Relaxed structures: NbNi2Ga

Films of NbNi2Ga with (110) faces were cut to different thicknesses. Each has the bulk's composition, and bare surfaces. The in-plane lattice was held at the bulk's, and all atoms relaxed.

The (110) surface of NbNi2Ga (Fm-3m), 4.2 Å film, relaxed in r2SCAN (VASP):
8
Lattice="4.1944 0 0 0 5.9318 0 0 0 15.0885" pbc="T T F"
Ga 2.097 0 6.476
Nb 2.097 2.966 6.523
Ni 0 1.47 6.651
Ni 0 4.462 6.651
Ni 2.097 1.496 8.438
Ni 2.097 4.436 8.438
Nb 0 0 8.565
Ga 0 2.966 8.613

The (110) surface of NbNi2Ga (Fm-3m), 4.2 Å film, relaxed in PBEsol (GPAW):
8
Lattice="4.1824 0 0 0 5.9148 0 0 0 15.0885" pbc="T T F"
Ga 2.091 0 6.451
Ni 0 1.486 6.637
Nb 2.091 2.957 6.562
Ni 0 4.429 6.637
Nb 0 0 8.526
Ni 2.091 1.471 8.451
Ni 2.091 4.443 8.451
Ga 0 2.957 8.637

The (110) surface of NbNi2Ga (Fm-3m), 6.3 Å film, relaxed in r2SCAN (VASP):
12
Lattice="4.1944 0 0 0 5.9318 0 0 0 17.177" pbc="T T F"
Ga 2.097 0 6.526
Nb 2.097 2.966 6.48
Ni 0 1.497 6.605
Ni 0 4.435 6.605
Nb 0 0 8.589
Ni 2.097 1.607 8.589
Ga 0 2.966 8.589
Ni 2.097 4.325 8.589
Ni 0 1.497 10.572
Ni 0 4.435 10.572
Ga 2.097 0 10.651
Nb 2.097 2.966 10.697

The (110) surface of NbNi2Ga (Fm-3m), 6.3 Å film, relaxed in PBEsol (GPAW):
12
Lattice="4.1824 0 0 0 5.9148 0 0 0 17.177" pbc="T T F"
Ga 2.091 0 6.518
Nb 2.091 2.957 6.496
Ni 0 1.49 6.606
Ni 0 4.425 6.606
Nb 0 0 8.589
Ni 2.091 1.596 8.589
Ga 0 2.957 8.589
Ni 2.091 4.319 8.589
Ni 0 1.49 10.571
Ni 0 4.425 10.571
Ga 2.091 0 10.659
Nb 2.091 2.957 10.681

The (110) surface of NbNi2Ga (Fm-3m), 8.4 Å film, relaxed in r2SCAN (VASP):
16
Lattice="4.1944 0 0 0 5.9318 0 0 0 19.2655" pbc="T T F"
Nb 2.097 2.966 6.403
Ga 2.097 0 6.481
Ni 0 1.535 6.659
Ni 0 4.397 6.659
Ni 2.097 1.581 8.43
Ni 2.097 4.35 8.43
Nb 0 0 8.599
Ga 0 2.966 8.698
Ga 2.097 0 10.567
Nb 2.097 2.966 10.666
Ni 0 1.385 10.835
Ni 0 4.547 10.835
Ni 2.097 1.431 12.606
Ni 2.097 4.501 12.606
Ga 0 2.966 12.785
Nb 0 0 12.863

The (110) surface of NbNi2Ga (Fm-3m), 8.4 Å film, relaxed in PBEsol (GPAW):
16
Lattice="4.1824 0 0 0 5.9148 0 0 0 19.2655" pbc="T T F"
Nb 2.091 2.957 6.412
Ga 2.091 0 6.476
Ni 0 1.537 6.673
Ni 0 4.378 6.673
Ni 2.091 1.579 8.429
Ni 2.091 4.336 8.429
Nb 0 0 8.6
Ga 0 2.957 8.723
Ga 2.091 0 10.543
Nb 2.091 2.957 10.666
Ni 0 1.379 10.836
Ni 0 4.536 10.836
Ni 2.091 1.42 12.593
Ni 2.091 4.495 12.593
Ga 0 2.957 12.789
Nb 0 0 12.854
